Crystal record: Pd4Zn2CdSn (P4/mmm)

Pd4Zn2CdSn was derived from Pd4Zn2InSn (P4/mmm) by replacing In by Cd.

The geometry is from r2SCAN (our DFT code, 500 eV cutoff) under symmetry constraints. Values from the hybrid HSE06 (our DFT code), PBEsol (our DFT code) and the machine-learned potential PET-OMAD-S follow a separate relaxation.

Computing times, on virtual CPUs of a shared AMD EPYC server
Method | k-points | One run
r2SCAN (our DFT code) | 8×8×6 | 62 s on 1 CPU
r2SCAN (VASP) | 8×8×6 | not given
PBEsol (our DFT code) | 8×8×6 | 44 s on 1 CPU
r2SCAN+SOC (our DFT code) | 8×8×6 | 80 s on 2 CPUs
HSE06 (our DFT code) | 7×7×5 | 47 s on 6 CPUs
PET-OMAD-S | n/a | under 1 s on 1 CPU
One run is the wall time to compute the 8-atom cell from scratch, at fixed geometry with those k-points, plus any analysis of its bands, orbitals and charges, which differs between methods.

HSE06 tends to make a metal's bands too wide and its moments too large, so a GGA is often nearer to measurement. The density of states is a broadened average over interpolated bands, and can be 20% or more from the value at the Fermi level itself.

Property | Method and value
Formation energy (eV/atom) | r2SCAN gives −0.487, HSE06 gives −0.642, PBEsol gives −0.487, PET-OMAD-S gives −0.487
Volume per atom (Å³) | r2SCAN gives 15.73, HSE06 gives 15.89, PBEsol gives 15.44, PET-OMAD-S gives 15.42
Bulk modulus (GPa) | PBEsol gives 150, PET-OMAD-S gives 135
Density of states at E_F (states/eV per atom) | r2SCAN gives 0.36, HSE06 gives 0.32, PBEsol gives 0.39
Highest phonon at Γ (cm⁻¹) | PBEsol gives 198, PET-OMAD-S gives 197

It has no band gap in r2SCAN. It has none in HSE06 either.

At 0 K, PET-OMAD-S finds no imaginary vibration in a supercell of 64 atoms.

data_Pd4Zn2CdSn
_symmetry_space_group_name_H-M 'P4/mmm'
_symmetry_Int_Tables_number 123
_cell_length_a 4.421
_cell_length_b 4.421
_cell_length_c 6.439
_cell_angle_alpha 90
_cell_angle_beta 90
_cell_angle_gamma 90
loop_
_atom_site_label
_atom_site_fract_x
_atom_site_fract_y
_atom_site_fract_z
Zn1 0 0 0
Zn2 0.5 0.5 0.5
Pd1 0 0.5 0.2436
Cd1 0 0 0.5
Sn1 0.5 0.5 0